Relaxed structures: MoPtPd

Superlattices of MoPtPd and WPtPd were built with (001) interfaces. Each has n planes of Mo and then n of W, and n was varied. Indices refer to the conventional cell of the ordered crystal (Imm2). Each stands free: its atoms and lattice relaxed, so the two kinds of layer share one in-plane lattice. The two pure crystals are given unstrained, in the same structure.

MoPtPd (Imm2), relaxed in r2SCAN (VASP):
{"group": "Imm2", "cell": {"a": 2.757, "b": 3.95, "c": 8.262}, "sites": [["Mo", "2a", 0, 0, 0], ["Pd", "2a", 0, 0, 0.6663], ["Pt", "2a", 0, 0, 0.3378]]}

MoPtPd (Imm2), relaxed in PBEsol (VASP):
{"group": "Imm2", "cell": {"a": 2.739, "b": 3.92, "c": 8.206}, "sites": [["Mo", "2a", 0, 0, 0.0002], ["Pd", "2a", 0, 0, 0.6662], ["Pt", "2a", 0, 0, 0.3377]]}

MoWPt2Pd2 (Pmm2), 1 + 1 superlattice, relaxed in r2SCAN (VASP):
{"group": "Pmm2", "cell": {"a": 2.766, "b": 3.946, "c": 8.26}, "sites": [["Mo", "1d", 0.5, 0.5, 0.4999], ["Pd", "1a", 0, 0, 0.6664], ["Pd", "1d", 0.5, 0.5, 0.166], ["Pt", "1a", 0, 0, 0.3372], ["Pt", "1d", 0.5, 0.5, 0.8383], ["W", "1a", 0, 0, 0.0003]]}

MoWPt2Pd2 (Pmm2), 1 + 1 superlattice, relaxed in PBEsol (VASP):
{"group": "Pmm2", "cell": {"a": 2.749, "b": 3.92, "c": 8.205}, "sites": [["Mo", "1d", 0.5, 0.5, 0.5001], ["Pd", "1a", 0, 0, 0.6663], ["Pd", "1d", 0.5, 0.5, 0.1661], ["Pt", "1a", 0, 0, 0.3373], ["Pt", "1d", 0.5, 0.5, 0.838], ["W", "1a", 0, 0, 0.0005]]}

MoWPt2Pd2 (Pmm2), 2 + 2 superlattice, relaxed in r2SCAN (VASP):
{"group": "Pmm2", "cell": {"a": 2.766, "b": 3.948, "c": 16.514}, "sites": [["Mo", "1a", 0, 0, 0.5002], ["Mo", "1d", 0.5, 0.5, 0.7495], ["Pd", "1a", 0, 0, 0.3329], ["Pd", "1a", 0, 0, 0.8334], ["Pd", "1d", 0.5, 0.5, 0.0833], ["Pd", "1d", 0.5, 0.5, 0.5829], ["Pt", "1a", 0, 0, 0.1688], ["Pt", "1a", 0, 0, 0.6689], ["Pt", "1d", 0.5, 0.5, 0.4184], ["Pt", "1d", 0.5, 0.5, 0.9193], ["W", "1a", 0, 0, 0.9999], ["W", "1d", 0.5, 0.5, 0.2505]]}

MoWPt2Pd2 (Pmm2), 2 + 2 superlattice, relaxed in PBEsol (VASP):
{"group": "Pmm2", "cell": {"a": 2.746, "b": 3.924, "c": 16.407}, "sites": [["Mo", "1a", 0, 0, 0.5004], ["Mo", "1d", 0.5, 0.5, 0.7496], ["Pd", "1a", 0, 0, 0.3331], ["Pd", "1a", 0, 0, 0.8332], ["Pd", "1d", 0.5, 0.5, 0.0833], ["Pd", "1d", 0.5, 0.5, 0.583], ["Pt", "1a", 0, 0, 0.1688], ["Pt", "1a", 0, 0, 0.6688], ["Pt", "1d", 0.5, 0.5, 0.4186], ["Pt", "1d", 0.5, 0.5, 0.919], ["W", "1a", 0, 0, 0.9999], ["W", "1d", 0.5, 0.5, 0.2506]]}

WPtPd (Imm2), relaxed in r2SCAN (VASP):
{"group": "Imm2", "cell": {"a": 2.773, "b": 3.945, "c": 8.257}, "sites": [["Pd", "2a", 0, 0, 0.6661], ["Pt", "2a", 0, 0, 0.3378], ["W", "2a", 0, 0, 0.0002]]}
